Relaxed structures: Zn4GaAl

In Zn4GaAl, every Al atom was replaced by Si, Ge or Sn. Each began in the structure of Zn4GaAl, and the atoms and the lattice relaxed within its symmetry.

Zn4GaAl (Pmmm), relaxed in PBEsol (our DFT code):
{"group": "Pmmm", "cell": {"a": 2.896, "b": 3.892, "c": 8.023}, "sites": [["Al", "1h", 0.5, 0.5, 0.5], ["Ga", "1a", 0, 0, 0], ["Zn", "2q", 0, 0, 0.3336], ["Zn", "2t", 0.5, 0.5, 0.168]]}

Zn4GaAl (Pmmm), relaxed in SG4 (VASP):
{"group": "Pmmm", "cell": {"a": 2.881, "b": 3.894, "c": 8.073}, "sites": [["Al", "1h", 0.5, 0.5, 0.5], ["Ga", "1a", 0, 0, 0], ["Zn", "2q", 0, 0, 0.3333], ["Zn", "2t", 0.5, 0.5, 0.1681]]}

Zn4GaAl (Pmmm), relaxed in r2SCAN+SOC (our DFT code):
{"group": "Pmmm", "cell": {"a": 2.909, "b": 3.908, "c": 8.023}, "sites": [["Al", "1h", 0.5, 0.5, 0.5], ["Ga", "1a", 0, 0, 0], ["Zn", "2q", 0, 0, 0.334], ["Zn", "2t", 0.5, 0.5, 0.1679]]}

Zn4GaSi (Pmmm), relaxed in PBEsol (our DFT code):
{"group": "Pmmm", "cell": {"a": 2.664, "b": 3.885, "c": 8.612}, "sites": [["Ga", "1a", 0, 0, 0], ["Si", "1h", 0.5, 0.5, 0.5], ["Zn", "2q", 0, 0, 0.3355], ["Zn", "2t", 0.5, 0.5, 0.1756]]}

Zn4GaSi (Pmmm), relaxed in SG4 (VASP):
{"group": "Pmmm", "cell": {"a": 2.668, "b": 3.888, "c": 8.591}, "sites": [["Ga", "1a", 0, 0, 0], ["Si", "1h", 0.5, 0.5, 0.5], ["Zn", "2q", 0, 0, 0.336], ["Zn", "2t", 0.5, 0.5, 0.1751]]}

Zn4GaSi (Pmmm), relaxed in r2SCAN+SOC (our DFT code):
{"group": "Pmmm", "cell": {"a": 2.672, "b": 3.886, "c": 8.669}, "sites": [["Ga", "1a", 0, 0, 0], ["Si", "1h", 0.5, 0.5, 0.5], ["Zn", "2q", 0, 0, 0.3354], ["Zn", "2t", 0.5, 0.5, 0.1747]]}

Zn4GaGe (Pmmm), unstable to distortion according to a learned potential, relaxed in PBEsol (our DFT code):
{"group": "Pmmm", "cell": {"a": 2.967, "b": 3.932, "c": 7.999}, "sites": [["Ga", "1a", 0, 0, 0], ["Ge", "1h", 0.5, 0.5, 0.5], ["Zn", "2q", 0, 0, 0.331], ["Zn", "2t", 0.5, 0.5, 0.1643]]}

Zn4GaGe (Pmmm), unstable to distortion according to a learned potential, relaxed in SG4 (VASP):
{"group": "Pmmm", "cell": {"a": 2.955, "b": 3.923, "c": 8.037}, "sites": [["Ga", "1a", 0, 0, 0], ["Ge", "1h", 0.5, 0.5, 0.5], ["Zn", "2q", 0, 0, 0.3311], ["Zn", "2t", 0.5, 0.5, 0.1646]]}

Zn4GaGe (Pmmm), unstable to distortion according to a learned potential, relaxed in r2SCAN+SOC (our DFT code):
{"group": "Pmmm", "cell": {"a": 3.07, "b": 3.961, "c": 7.82}, "sites": [["Ga", "1a", 0, 0, 0], ["Ge", "1h", 0.5, 0.5, 0.5], ["Zn", "2q", 0, 0, 0.3328], ["Zn", "2t", 0.5, 0.5, 0.1636]]}

Zn4GaSn (Pmmm), relaxed in PBEsol (our DFT code):
{"group": "Pmmm", "cell": {"a": 2.927, "b": 3.901, "c": 8.919}, "sites": [["Ga", "1a", 0, 0, 0], ["Sn", "1h", 0.5, 0.5, 0.5], ["Zn", "2q", 0, 0, 0.2967], ["Zn", "2t", 0.5, 0.5, 0.1549]]}

Zn4GaSn (Pmmm), relaxed in SG4 (VASP):
{"group": "Pmmm", "cell": {"a": 2.922, "b": 3.909, "c": 8.891}, "sites": [["Ga", "1a", 0, 0, 0], ["Sn", "1h", 0.5, 0.5, 0.5], ["Zn", "2q", 0, 0, 0.2985], ["Zn", "2t", 0.5, 0.5, 0.1552]]}

Zn4GaSn (Pmmm), relaxed in r2SCAN+SOC (our DFT code):
{"group": "Pmmm", "cell": {"a": 2.925, "b": 3.942, "c": 8.947}, "sites": [["Ga", "1a", 0, 0, 0], ["Sn", "1h", 0.5, 0.5, 0.5], ["Zn", "2q", 0, 0, 0.2957], ["Zn", "2t", 0.5, 0.5, 0.1544]]}

Zn4GaSi (Pmmm), held on the lattice of Zn4GaAl, relaxed in r2SCAN (our DFT code):
{"group": "Pmmm", "cell": {"a": 2.912, "b": 3.906, "c": 8.022}, "sites": [["Ga", "1a", 0, 0, 0], ["Si", "1h", 0.5, 0.5, 0.5], ["Zn", "2q", 0, 0, 0.3358], ["Zn", "2t", 0.5, 0.5, 0.1688]]}

Zn4GaSi (Pmmm), held on the lattice of Zn4GaAl, relaxed in PBEsol (our DFT code):
{"group": "Pmmm", "cell": {"a": 2.896, "b": 3.892, "c": 8.025}, "sites": [["Ga", "1a", 0, 0, 0], ["Si", "1h", 0.5, 0.5, 0.5], ["Zn", "2q", 0, 0, 0.3359], ["Zn", "2t", 0.5, 0.5, 0.1697]]}

Zn4GaSi (Pmmm), held on the lattice of Zn4GaAl, relaxed in SG4 (VASP):
{"group": "Pmmm", "cell": {"a": 2.881, "b": 3.894, "c": 8.074}, "sites": [["Ga", "1a", 0, 0, 0], ["Si", "1h", 0.5, 0.5, 0.5], ["Zn", "2q", 0, 0, 0.3357], ["Zn", "2t", 0.5, 0.5, 0.1699]]}

Zn4GaSi (Pmmm), held on the lattice of Zn4GaAl, relaxed in r2SCAN+SOC (our DFT code):
{"group": "Pmmm", "cell": {"a": 2.909, "b": 3.908, "c": 8.023}, "sites": [["Ga", "1a", 0, 0, 0], ["Si", "1h", 0.5, 0.5, 0.5], ["Zn", "2q", 0, 0, 0.3358], ["Zn", "2t", 0.5, 0.5, 0.1688]]}
